Relaxed structures from a DFT study of Si on Be's site in BeO (P63mc)

They can include metastable forms and reference structures, such as a clean host or a free molecule. Learned potentials proposed many of the starting structures, and made any amorphous part.

A periodic cell (Be51O52Si, charge -3, atomic moments summing to 0.5 μB), relaxed in r2SCAN:
104
Lattice="6.7271 6.991 0 -2.6908 9.3213 0 4.0363 2.3303 8.741" pbc="T T T"
Be 1.345 3.741 0
Be 0.02 6.02 0.034
Be -1.302 8.409 0.019
Be 3.974 8.525 0.004
Be 0.108 10.834 0.008
Be 5.372 10.818 0.026
Be 2.8 10.895 0.038
Be 4.046 13.177 0.017
O 2.659 6.187 1.643
O 1.298 8.523 1.64
Be -1.547 10.173 1.558
O 0.045 10.851 1.649
O 1.317 3.829 1.662
O 4.029 3.866 1.656
O -0.011 6.135 1.696
O 5.372 6.209 1.654
O -1.351 8.456 1.663
O 3.984 8.522 1.674
O 2.71 10.863 1.694
O 5.358 10.851 1.688
O 4.025 13.181 1.677
Be 2.655 3.04 2.174
Be 1.336 5.381 2.194
Be 4.023 5.431 2.156
Be -0.027 7.743 2.195
Be 2.638 7.751 2.165
O 6.619 8.564 2.171
Be 1.317 10.066 2.194
Be 4.028 10.065 2.223
Be 2.678 12.409 2.209
Be 5.361 12.393 2.219
Be 4.031 14.757 2.201
Be 5.328 7.747 2.266
Be 6.692 10.085 2.287
O 2.621 3.054 3.784
O 1.334 5.412 3.839
O 4.003 5.443 3.77
O -0.017 7.732 3.849
O 2.641 7.751 3.827
O 1.332 10.069 3.843
O 2.656 12.41 3.845
O 4.008 14.735 3.848
O 5.275 7.695 3.924
O 4.023 10.065 3.866
O 6.689 10.162 3.936
O 5.351 12.409 3.861
O 8.076 7.715 4.022
Be 6.723 8.499 4.193
Be 3.939 3.882 4.309
Be 1.319 3.864 4.413
Be 2.665 6.197 4.366
Be 5.343 6.169 4.389
Be 1.312 8.527 4.38
Be 3.992 8.502 4.409
Be -0.054 10.831 4.372
Be 2.662 10.852 4.393
Be 5.35 10.862 4.442
Be 4.003 13.188 4.396
Be 6.712 13.184 4.381
Be 5.363 15.539 4.394
O 3.72 4.023 5.788
O 2.632 6.247 5.999
O 5.365 6.153 6.02
O 1.322 8.534 6.024
O 4.005 8.477 6.032
O 9.414 8.538 6.039
O 2.691 10.793 6.001
O 7.976 10.865 6.038
O 4.076 13.181 6.003
O 6.735 13.198 6.01
O 6.683 8.513 6.065
O 5.337 10.846 6.076
O 5.373 15.489 6.06
Be 2.662 3.118 6.518
Be 3.984 5.388 6.5
Be 8.049 7.756 6.533
Be 2.658 7.742 6.577
Be 5.376 7.706 6.563
Be 4.017 10.01 6.624
Be 1.334 10.111 6.567
Be 6.683 10.051 6.581
Be 5.413 12.417 6.613
Be 8.06 12.407 6.562
Be 4.019 14.699 6.572
Be 6.719 14.744 6.57
Be 2.886 12.273 6.745
O 3.625 11.836 8.107
O 6.8 5.422 8.202
O 3.961 5.489 8.154
O 5.408 7.633 8.224
O 2.655 7.691 8.235
O 8.079 7.75 8.218
O 4.077 9.748 8.222
O 6.669 10.065 8.226
O 9.256 10.081 8.164
O 8.11 12.407 8.221
O 5.654 12.497 8.21
O 6.763 14.763 8.226
O 8.07 17.008 8.203
Si 4.461 3.612 8.355
Be 6.703 8.509 8.721
Be 9.448 8.574 8.733
Be 5.238 10.899 8.674
Be 5.406 15.532 8.738

A periodic cell (Be51O52Si, charge -3, atomic moments summing to 0.6 μB), relaxed in r2SCAN:
104
Lattice="6.7271 6.991 0 -2.6908 9.3213 0 4.0363 2.3303 8.741" pbc="T T T"
Be 5.405 6.251 0.003
Be 4.089 8.557 0
Be -1.776 8.952 0.085
Be 5.532 10.299 0.095
Si 6.328 8.315 0.332
O 4.01 3.843 1.64
O 1.334 3.878 1.633
O -0.012 6.202 1.629
O 1.305 8.541 1.641
O -0.004 10.854 1.631
O 2.701 10.879 1.642
O 4.025 13.202 1.637
O 5.303 6.103 1.741
O 2.668 6.204 1.652
O -1.375 8.545 1.685
O 3.905 8.542 1.744
O 5.38 10.852 1.692
Be 2.665 3.079 2.149
Be 1.321 5.435 2.139
Be -0.037 7.758 2.119
O 6.784 8.575 2.138
Be 1.347 10.085 2.142
Be 5.374 12.411 2.117
Be 3.984 5.389 2.196
Be 5.305 7.729 2.207
Be 2.623 7.757 2.193
Be 4.028 10.082 2.204
Be 2.689 12.424 2.157
Be 4.012 14.747 2.185
Be -1.318 10.071 2.26
Be 6.726 10.132 2.267
O 2.677 3.091 3.811
O 1.33 5.443 3.791
O 4.003 5.411 3.843
O -0.008 7.753 3.814
O 2.656 7.757 3.839
O 1.358 10.084 3.789
O 4.04 10.095 3.846
O 2.688 12.425 3.81
O 5.376 12.432 3.801
O 4.04 14.758 3.821
O 5.324 7.74 3.883
O 8.124 7.718 3.902
O 6.715 10.164 3.906
Be 6.723 8.544 4.316
Be 0.018 10.841 4.349
Be 2.693 10.854 4.348
Be 4.05 13.212 4.33
Be 6.717 13.204 4.343
Be 1.328 3.911 4.353
Be 4.031 3.871 4.364
Be 2.662 6.215 4.356
Be 5.377 6.206 4.354
Be 1.33 8.532 4.359
Be 4.015 8.53 4.392
Be 5.371 10.896 4.395
Be 5.392 15.515 4.385
O 2.686 10.839 5.948
O 8.056 10.92 5.941
O 4.083 13.232 5.931
O 6.748 17.827 5.936
O 4.048 3.88 5.993
O 2.667 6.229 5.953
O 5.44 6.223 5.951
O 1.334 8.543 5.986
O 4.046 8.534 6.007
O 6.751 8.562 6.006
O 5.379 10.899 6.019
O 6.731 13.216 5.987
O 5.397 15.527 6.02
Be 2.658 3.084 6.417
Be 4.058 5.501 6.506
Be 1.357 10.095 6.535
Be 2.76 12.404 6.5
Be 8.089 12.445 6.532
Be 4.045 14.752 6.531
Be 2.702 7.768 6.601
Be 5.399 7.776 6.556
Be 8.087 7.775 6.558
Be 4.034 10.1 6.612
Be 6.738 10.116 6.567
Be 5.391 12.436 6.561
Be 6.742 14.761 6.55
O 9.078 9.894 7.887
O 4.102 5.863 7.964
O 3.105 12.263 7.957
O 6.746 5.422 8.177
O 8.05 7.711 8.207
O 5.462 7.815 8.191
O 2.667 7.921 8.155
O 4.16 10.026 8.165
O 6.713 10.12 8.211
O 8.077 12.431 8.154
O 5.498 12.453 8.198
O 6.741 14.764 8.192
O 8.024 17.096 8.152
Be 5.389 6.259 8.669
Be 4.021 8.56 8.671
Be 6.746 8.573 8.715
Be 5.362 10.858 8.697
Be 4.088 13.171 8.674
Be 6.798 13.215 8.716
Be 5.382 15.52 8.714
Be 8.112 15.568 8.697

A periodic cell (Be111O112Si, charge +2), relaxed in r2SCAN:
224
Lattice="-1.3454 11.6517 -4.3705 -9.4179 6.991 4.3705 9.4179 -2.3303 8.741" pbc="T T T"
O -1.345 8.547 -2.719
O -2.691 10.876 -2.72
O 0.002 10.876 -2.721
O -4.036 13.205 -2.72
Be -1.345 10.081 -2.162
Be -2.772 12.382 -2.13
O 0.001 3.103 -0.534
O -1.345 5.442 -0.534
O -2.689 7.772 -0.534
O -0.001 7.769 -0.533
O -4.035 10.1 -0.533
O -1.345 10.101 -0.531
O 1.344 10.1 -0.533
O -5.379 12.429 -0.532
O -2.69 12.429 -0.536
O -6.723 14.758 -0.533
Si 0 1.554 -0.02
Be -1.426 3.956 0.027
Be -2.702 6.233 0.003
Be 0 6.232 0.009
Be -4.034 8.546 0.003
Be -1.345 8.545 0.009
Be 1.345 8.547 0.007
Be -5.379 10.876 0.004
Be -2.692 10.866 0.018
Be 0.001 10.865 0.019
Be 2.69 10.875 0.006
Be -6.725 13.207 0.002
Be -4.044 13.209 0.017
Be -1.345 13.205 0.019
Be -8.062 15.517 0.002
Be -9.397 17.76 0.027
O 0 1.555 1.622
O -4.034 3.884 1.653
O -1.344 3.886 1.65
O 1.344 3.886 1.651
O -5.381 6.215 1.654
O -2.69 6.216 1.652
O 0 6.215 1.655
O 2.69 6.216 1.652
O -6.725 8.546 1.651
O -4.035 8.546 1.653
O -1.345 8.545 1.654
O 1.345 8.545 1.654
O 4.036 8.546 1.654
O -8.071 10.876 1.65
O -5.382 10.874 1.655
O -2.689 10.876 1.655
O -0.001 10.875 1.655
O 2.689 10.875 1.655
O -9.418 13.206 1.653
O -6.726 13.205 1.653
O -4.034 13.205 1.655
O -1.345 13.205 1.651
O -8.071 15.535 1.651
O -5.381 15.535 1.653
Be 1.428 0.73 2.241
Be -2.705 3.117 2.209
Be 2.706 3.116 2.21
Be 0 3.203 2.242
Be -4.035 5.441 2.189
Be 4.036 5.439 2.189
Be -1.35 5.465 2.2
Be 1.35 5.465 2.2
Be -5.366 7.765 2.177
Be -2.688 7.773 2.189
Be 0 7.776 2.192
Be 2.687 7.771 2.189
Be -6.715 10.106 2.173
Be -4.031 10.099 2.189
Be -1.345 10.097 2.195
Be 1.341 10.097 2.19
Be 4.021 10.095 2.178
Be -8.068 12.444 2.177
Be -5.378 12.431 2.188
Be -2.69 12.428 2.195
Be 0 12.426 2.195
Be -9.415 14.759 2.189
Be -6.722 14.758 2.187
Be -4.038 14.758 2.189
Be -8.053 17.072 2.199
O 1.345 0.777 3.835
O 4.034 0.778 3.838
O -2.687 3.107 3.841
O 0 3.107 3.836
O 2.688 3.106 3.841
O 5.379 3.107 3.839
O -6.724 5.436 3.837
O -4.034 5.438 3.838
O -1.343 5.436 3.84
O 1.343 5.436 3.84
O 4.032 5.436 3.838
O -8.076 7.771 3.836
O -5.378 7.767 3.836
O -2.687 7.765 3.839
O 0 7.765 3.84
O 2.69 7.767 3.84
O 5.379 7.766 3.837
O -6.728 10.099 3.844
O -4.036 10.096 3.84
O -1.346 10.097 3.842
O 1.342 10.096 3.84
O 4.034 10.098 3.838
O -8.072 12.433 3.837
O -5.383 12.43 3.84
O -2.692 12.427 3.842
O -0.001 12.428 3.842
O -6.728 14.763 3.838
O -4.039 14.758 3.84
Be 2.7 1.557 4.388
Be 5.38 1.558 4.371
Be -4.036 3.885 4.377
Be -1.353 3.891 4.389
Be 1.354 3.891 4.388
Be 4.038 3.884 4.377
Be -5.367 6.207 4.378
Be -2.688 6.215 4.377
Be 0 6.218 4.38
Be 2.689 6.214 4.376
Be 5.371 6.196 4.373
Be 6.706 8.438 4.398
Be -4.013 8.546 4.374
Be -1.342 8.545 4.374
Be 1.341 8.543 4.374
Be 4.021 8.537 4.377
Be -6.623 8.58 4.398
Be -7.99 10.947 4.398
Be -5.354 10.89 4.377
Be -2.686 10.874 4.374
Be -0.004 10.873 4.373
Be 2.668 10.876 4.373
Be 5.279 10.911 4.398
Be -6.715 13.224 4.373
Be -4.033 13.205 4.371
Be -1.346 13.199 4.37
Be 1.341 13.202 4.371
Be -5.383 15.537 4.37
Be -2.694 15.522 4.352
O 6.726 -0.776 6.022
O 2.689 1.553 6.026
O 5.382 1.553 6.025
O -1.345 3.883 6.028
O 1.344 3.883 6.028
O 4.035 3.882 6.025
O 6.727 3.885 6.023
O -5.382 6.214 6.024
O -2.691 6.214 6.026
O -0.001 6.213 6.031
O 2.691 6.214 6.026
O 5.381 6.214 6.022
O -6.727 8.544 6.021
O -4.036 8.544 6.022
O -1.344 8.543 6.026
O 1.346 8.544 6.026
O 4.037 8.545 6.024
O -5.385 10.874 6.024
O -2.692 10.875 6.025
O -0.001 10.875 6.025
O 2.691 10.874 6.022
O -4.038 13.205 6.024
O -1.345 13.207 6.026
O 1.347 13.205 6.024
O -2.691 15.535 6.022
Be 6.715 0.784 6.543
Be 8.069 3.121 6.547
Be -4.049 14.749 6.547
Be -1.346 14.745 6.543
Be 4.032 0.776 6.558
Be 0 3.105 6.56
Be 2.692 3.106 6.56
Be 5.379 3.11 6.555
Be -4.032 5.434 6.557
Be -1.347 5.438 6.553
Be 1.347 5.437 6.553
Be 4.034 5.433 6.556
Be 6.724 5.436 6.558
Be -5.357 7.76 6.569
Be -2.687 7.769 6.554
Be 0 7.771 6.551
Be 2.687 7.766 6.555
Be 5.363 7.751 6.568
Be -4.031 10.099 6.56
Be -1.346 10.098 6.554
Be 1.341 10.099 6.555
Be 4.012 10.09 6.568
Be -2.693 12.424 6.555
Be 0.001 12.423 6.554
Be 2.688 12.426 6.558
O 8.077 -1.551 8.207
O 4.037 0.776 8.21
O 6.728 0.778 8.214
O 0 3.105 8.211
O 2.694 3.105 8.211
O 5.384 3.11 8.209
O -4.039 5.439 8.208
O -1.347 5.437 8.216
O 1.347 5.436 8.216
O 4.04 5.438 8.208
O -2.693 7.769 8.209
O 0 7.769 8.216
O 2.694 7.769 8.209
O -1.347 10.102 8.209
O 1.348 10.1 8.208
O -2.693 12.429 8.209
O 0.002 12.429 8.21
O -1.345 14.759 8.214
Be 5.356 1.57 8.746
Be 1.349 3.87 8.722
Be 4.036 3.886 8.74
Be -2.704 6.219 8.722
Be 0 6.214 8.696
Be 2.704 6.218 8.722
Be -1.356 8.555 8.72
Be 1.355 8.553 8.721
Be -2.695 10.873 8.74
Be 0.001 10.873 8.738
Be -1.346 13.175 8.745
O 1.345 3.883 10.392
O 0 6.215 10.401
O -1.346 8.545 10.391
Be -1.372 5.424 10.805
Be 1.372 5.424 10.805
Be 0.001 7.799 10.804
Be 2.702 3.097 10.918

A periodic cell (Be111O112Si), relaxed in r2SCAN:
224
Lattice="-1.3454 11.6517 -4.3705 -9.4179 6.991 4.3705 9.4179 -2.3303 8.741" pbc="T T T"
O -1.347 8.531 -2.711
O -2.692 10.865 -2.714
O 0.001 10.863 -2.722
O -4.043 13.204 -2.714
Be -1.345 10.083 -2.175
Be -2.743 12.395 -2.149
O -0.264 3.191 -0.697
O -1.386 5.472 -0.539
O -2.704 7.777 -0.529
O 0 7.755 -0.528
O -4.035 10.094 -0.537
O -1.343 10.091 -0.529
O 1.345 10.088 -0.528
O -5.383 12.427 -0.536
O -2.704 12.418 -0.517
O -6.723 14.738 -0.529
Si 0.337 1.749 0.026
Be -1.462 3.95 -0.013
Be -2.714 6.235 0.005
Be 0.01 6.183 0.001
Be -4.046 8.546 0.009
Be -1.345 8.533 0.005
Be 1.345 8.53 0.004
Be -5.375 10.876 -0.007
Be -2.692 10.863 0.011
Be 0.002 10.858 0.014
Be 2.693 10.864 0.007
Be -6.73 13.191 0.009
Be -4.045 13.206 0.011
Be -1.353 13.197 0.013
Be -8.064 15.499 0.005
Be -5.39 15.535 0.005
Be -9.416 17.727 -0.012
O -1.351 3.885 1.647
O -6.735 8.54 1.638
O -8.079 10.865 1.637
O -5.361 10.884 1.625
O -0.051 1.52 1.725
O -4.046 3.883 1.659
O 1.359 3.909 1.723
O -5.394 6.211 1.656
O -2.703 6.215 1.656
O -0.005 6.212 1.658
O 2.696 6.218 1.658
O -4.046 8.544 1.659
O -1.35 8.54 1.654
O 1.347 8.539 1.656
O 4.043 8.544 1.656
O -2.684 10.871 1.653
O 0.004 10.866 1.658
O 2.697 10.866 1.659
O -9.423 13.191 1.656
O -6.73 13.191 1.66
O -4.034 13.207 1.655
O -1.346 13.2 1.652
O -8.075 15.519 1.657
O -5.386 15.527 1.657
Be 1.393 0.748 2.24
Be -2.7 3.11 2.195
Be 2.706 3.113 2.228
Be 0.004 3.158 2.239
Be -4.049 5.44 2.194
Be -1.352 5.448 2.189
Be 4.04 5.441 2.189
Be 1.351 5.454 2.197
Be -5.402 7.771 2.216
Be -2.702 7.768 2.193
Be -0.003 7.763 2.186
Be 2.696 7.766 2.186
Be -6.7 10.111 2.165
Be -4.031 10.097 2.188
Be -1.343 10.091 2.189
Be 1.35 10.089 2.189
Be 4.045 10.094 2.19
Be -8.076 12.404 2.218
Be -5.377 12.429 2.19
Be -2.691 12.424 2.189
Be -0.001 12.421 2.188
Be -9.418 14.741 2.195
Be -6.729 14.743 2.194
Be -4.039 14.757 2.191
Be -8.065 17.071 2.191
O -8.124 7.497 3.679
O -2.694 3.107 3.84
O 5.377 3.099 3.839
O -6.716 5.38 3.832
O -4.046 5.437 3.841
O -1.35 5.436 3.838
O 4.038 5.442 3.841
O -2.698 7.765 3.839
O 0 7.766 3.838
O 2.7 7.771 3.839
O 5.397 7.785 3.842
O -3.996 10.103 3.836
O -1.333 10.093 3.837
O 1.355 10.092 3.837
O 4.063 10.098 3.841
O -6.568 10.186 3.775
O -2.686 12.428 3.837
O -0.004 12.421 3.835
O -5.353 12.457 3.84
O -6.729 14.748 3.843
O -4.03 14.766 3.843
O 1.345 0.765 3.856
O 4.039 0.763 3.852
O -0.006 3.108 3.856
O 2.696 3.108 3.866
O 1.346 5.447 3.854
O -5.418 7.779 3.851
O -8.076 12.386 3.854
Be 2.7 1.548 4.384
Be 5.376 1.547 4.371
Be -1.356 3.888 4.382
Be 1.35 3.891 4.383
Be 4.042 3.887 4.379
Be -5.401 6.232 4.371
Be -2.702 6.214 4.37
Be -0.003 6.216 4.373
Be 2.694 6.218 4.375
Be 5.384 6.215 4.371
Be -4.065 8.543 4.368
Be -1.351 8.54 4.369
Be 1.348 8.541 4.37
Be 4.045 8.546 4.375
Be 6.755 8.532 4.383
Be -6.862 8.716 4.437
Be -7.985 10.667 4.44
Be -5.31 10.913 4.367
Be -2.673 10.871 4.37
Be 0.006 10.867 4.369
Be 2.696 10.87 4.371
Be -6.738 13.178 4.372
Be -4.025 13.218 4.375
Be -1.347 13.196 4.368
Be 1.336 13.195 4.369
Be -5.384 15.527 4.374
O 6.74 -0.778 6.034
O 2.687 1.545 6.026
O 5.367 1.553 6.021
O -1.351 3.883 6.024
O 1.342 3.88 6.027
O 4.033 3.885 6.025
O 6.711 3.888 6.019
O -5.385 6.203 6.028
O -2.697 6.207 6.021
O -0.005 6.211 6.023
O 2.691 6.213 6.023
O 5.378 6.213 6.02
O -4.036 8.542 6.023
O -1.348 8.54 6.019
O 1.346 8.539 6.019
O 4.038 8.543 6.024
O -5.37 10.881 6.031
O -2.689 10.871 6.02
O 0.003 10.864 6.017
O 2.691 10.866 6.019
O -4.029 13.212 6.029
O -1.348 13.187 6.018
O 1.345 13.183 6.019
O -2.681 15.544 6.035
O -6.7 8.539 6.091
Be 6.707 0.785 6.548
Be 8.053 3.118 6.545
Be -2.698 7.762 6.546
Be -0.003 7.766 6.548
Be -1.347 10.096 6.548
Be -1.344 14.731 6.548
Be 4.03 0.77 6.558
Be -0.007 3.102 6.552
Be 2.692 3.101 6.552
Be 5.371 3.108 6.56
Be -4.041 5.429 6.557
Be -1.352 5.436 6.552
Be 1.344 5.436 6.551
Be 4.034 5.436 6.558
Be 6.719 5.435 6.561
Be -5.366 7.757 6.565
Be 2.69 7.765 6.554
Be 5.377 7.756 6.558
Be -4.034 10.093 6.557
Be 1.345 10.091 6.554
Be 4.026 10.095 6.559
Be -2.693 12.419 6.556
Be -0.001 12.412 6.556
Be 2.688 12.416 6.561
Be -4.03 14.762 6.561
O 4.018 0.769 8.208
O 6.658 0.789 8.21
O -0.01 3.097 8.196
O 2.691 3.095 8.194
O 5.364 3.112 8.212
O -4.036 5.429 8.213
O -1.348 5.434 8.203
O 1.345 5.43 8.198
O 4.032 5.436 8.206
O -2.703 7.757 8.195
O -0.005 7.767 8.196
O 2.693 7.766 8.201
O -1.351 10.099 8.193
O 1.345 10.089 8.204
O -2.702 12.411 8.207
O -0.002 12.404 8.21
O -1.366 14.688 8.209
O 8.18 -1.495 8.251
Be 5.34 1.56 8.747
Be -1.343 3.885 8.741
Be 1.343 3.857 8.707
Be 4.024 3.886 8.745
Be -2.692 6.21 8.739
Be -0.002 6.211 8.71
Be 2.693 6.214 8.732
Be 1.348 8.541 8.731
Be -1.369 8.55 8.705
Be -2.7 10.865 8.738
Be -0.001 10.858 8.744
Be -1.358 13.161 8.747
Be 6.733 -0.751 8.754
O 1.345 3.826 10.332
O -1.394 8.569 10.33
O 0.004 6.213 10.358
Be 1.354 5.369 10.815
Be -0.054 7.805 10.813
Be 2.693 3.08 10.916
Be -1.321 5.449 10.917

A periodic cell (Be111O112Si, charge -2), relaxed in r2SCAN:
224
Lattice="-1.3454 11.6517 -4.3705 -9.4179 6.991 4.3705 9.4179 -2.3303 8.741" pbc="T T T"
O -1.339 8.531 -2.718
O -2.701 10.839 -2.705
O 0.018 10.837 -2.719
O -4.051 13.199 -2.648
Be -1.332 10.09 -2.181
Be -2.763 12.359 -2.052
O -0.005 3.562 -0.886
O -1.382 5.536 -0.52
O -2.699 7.798 -0.537
O 0.009 7.797 -0.53
O -4.039 10.091 -0.533
O -1.341 10.106 -0.52
O 1.361 10.096 -0.525
O -5.394 12.414 -0.519
O -6.705 14.721 -0.531
O -2.749 12.39 -0.424
Be -2.69 6.235 0.009
Be -0.021 6.224 -0.003
Be -4.039 8.545 0.007
Be -1.343 8.549 0.001
Be 1.358 8.549 0.004
Be -5.377 10.867 0.003
Be -2.699 10.851 0.043
Be 0.014 10.86 0.031
Be -6.725 13.191 0.007
Be -4.061 13.198 0.05
Be -1.353 13.194 -0.004
Be -8.043 15.485 0.006
Be -5.378 15.529 0.016
Be -9.331 17.795 -0.04
Be -1.324 3.696 0.101
Si -0.112 1.964 0.272
O -8.007 10.908 1.539
O -5.387 6.199 1.636
O -6.687 8.559 1.59
O -4.022 8.563 1.639
O -5.36 10.882 1.646
O -9.414 13.194 1.649
O -4.05 3.884 1.655
O 1.309 3.932 1.674
O 2.701 6.233 1.665
O -2.718 6.264 1.668
O -0.004 6.252 1.667
O -1.334 8.556 1.654
O 1.366 8.556 1.658
O 4.06 8.557 1.664
O -2.679 10.864 1.682
O 0.014 10.865 1.676
O 2.713 10.879 1.658
O -6.714 13.211 1.656
O -4.043 13.211 1.69
O -1.345 13.202 1.664
O -8.061 15.51 1.663
O -5.38 15.54 1.669
O -1.439 4.018 1.802
O -0.054 1.379 2.019
Be -2.706 3.132 2.237
Be 2.642 3.105 2.184
Be -0.094 3.159 2.205
Be -4.039 5.446 2.196
Be 4.031 5.431 2.179
Be -1.375 5.516 2.226
Be 1.331 5.462 2.188
Be -5.375 7.762 2.234
Be -2.699 7.793 2.199
Be 0.012 7.786 2.187
Be 2.712 7.78 2.192
Be -6.719 10.088 2.159
Be -4.038 10.091 2.197
Be -1.335 10.094 2.202
Be 1.37 10.103 2.195
Be 4.079 10.116 2.21
Be -8.064 12.426 2.19
Be -5.384 12.423 2.204
Be -2.69 12.426 2.194
Be 0.005 12.429 2.184
Be -9.412 14.745 2.194
Be -6.717 14.755 2.2
Be -4.038 14.766 2.202
Be -8.06 17.074 2.179
Be 1.354 0.716 2.269
O -7.747 7.462 3.613
O 4.035 0.778 3.827
O 2.68 3.111 3.846
O 5.377 3.11 3.827
O -6.658 5.315 3.831
O -3.998 5.401 3.843
O 4.04 5.438 3.831
O 1.35 5.455 3.847
O -5.209 7.685 3.791
O -2.639 7.783 3.846
O 0.027 7.787 3.842
O 2.717 7.781 3.84
O 5.407 7.764 3.835
O -6.744 10.135 3.79
O -4.035 10.1 3.839
O -1.333 10.105 3.846
O 1.371 10.105 3.841
O -5.375 12.431 3.85
O -2.688 12.426 3.843
O 0.003 12.428 3.834
O -8.037 12.516 3.842
O -6.703 14.781 3.85
O 1.376 0.747 3.92
O -2.697 3.093 3.887
O -0.012 3.124 3.882
O -1.335 5.478 3.885
O 4.089 10.116 3.852
O -4.03 14.764 3.851
Be -5.363 6.228 4.34
Be -8.094 10.907 4.306
Be 4.047 -0.767 4.369
Be 2.701 1.55 4.381
Be 5.372 1.554 4.351
Be -1.352 3.903 4.385
Be 1.338 3.892 4.373
Be 4.031 3.882 4.362
Be -2.69 6.229 4.377
Be 0.009 6.233 4.382
Be 2.7 6.221 4.364
Be 5.389 6.21 4.365
Be -4.044 8.523 4.355
Be 6.78 8.514 4.377
Be -1.328 8.55 4.373
Be 1.369 8.554 4.369
Be 4.075 8.57 4.371
Be -5.409 10.842 4.361
Be -2.699 10.869 4.368
Be 0.014 10.878 4.367
Be 2.734 10.881 4.369
Be -6.716 13.227 4.381
Be -4.035 13.201 4.375
Be -1.343 13.199 4.368
Be -5.368 15.552 4.383
Be -7.381 8.709 4.459
O 2.699 1.554 6.031
O 5.369 1.561 5.999
O -1.35 3.893 6.039
O 1.347 3.885 6.025
O 4.035 3.884 6.011
O 6.718 3.888 6.014
O -5.382 6.208 6.02
O -2.694 6.221 6.028
O 0.007 6.222 6.028
O 2.698 6.212 6.01
O 5.382 6.204 6.013
O -1.341 8.547 6.021
O 1.357 8.546 6.014
O 4.048 8.542 6.019
O -4.045 8.55 6.019
O -5.405 10.868 6.02
O -2.699 10.872 6.016
O 0.003 10.869 6.01
O 2.697 10.868 6.017
O -4.033 13.204 6.025
O -1.344 13.185 6.017
O 1.35 13.178 6.012
O -2.668 15.531 6.011
O -6.785 8.543 6.057
Be 6.731 0.8 6.535
Be -0.003 3.105 6.549
Be 4.042 5.43 6.548
Be -5.415 7.779 6.501
Be -2.707 7.773 6.541
Be 0.006 7.773 6.548
Be 2.707 7.764 6.537
Be -4.055 10.093 6.543
Be -1.349 10.101 6.541
Be 1.351 10.103 6.542
Be -1.322 14.746 6.547
Be 4.047 0.782 6.558
Be 2.697 3.105 6.55
Be 5.384 3.11 6.554
Be 8.071 3.094 6.597
Be -4.041 5.449 6.556
Be -1.346 5.447 6.557
Be 1.352 5.438 6.55
Be 6.732 5.431 6.56
Be 5.382 7.746 6.557
Be 4.031 10.096 6.568
Be -2.69 12.421 6.554
Be 0.008 12.418 6.554
Be 2.697 12.421 6.556
Be -4.014 14.764 6.558
O 8.156 -1.608 8.186
O 4.035 0.78 8.204
O 6.672 0.82 8.164
O -0.003 3.097 8.191
O 2.699 3.096 8.186
O 5.37 3.124 8.203
O -4.024 5.446 8.214
O -1.335 5.441 8.205
O 1.358 5.431 8.187
O 4.045 5.431 8.186
O -2.702 7.766 8.18
O 0.006 7.771 8.184
O 2.71 7.763 8.166
O -1.349 10.108 8.178
O 1.347 10.105 8.179
O -2.69 12.42 8.203
O 0.008 12.399 8.206
O -1.319 14.709 8.202
Be 2.696 1.548 8.738
Be 5.379 1.574 8.737
Be -1.333 3.884 8.737
Be 1.353 3.862 8.71
Be 4.035 3.886 8.743
Be -2.678 6.222 8.741
Be 0.022 6.213 8.731
Be 2.713 6.214 8.722
Be -1.366 8.558 8.693
Be 1.377 8.554 8.686
Be -2.692 10.871 8.74
Be -0.001 10.859 8.742
Be -1.331 13.182 8.741
Be 6.87 -0.678 8.808
O 1.35 3.816 10.314
O -1.396 8.573 10.287
O -2.657 6.22 10.39
O 0.04 6.227 10.365
Be 0.018 7.858 10.757
Be 2.703 3.089 10.927
Be -1.28 5.444 10.907
Be 1.427 5.378 10.876
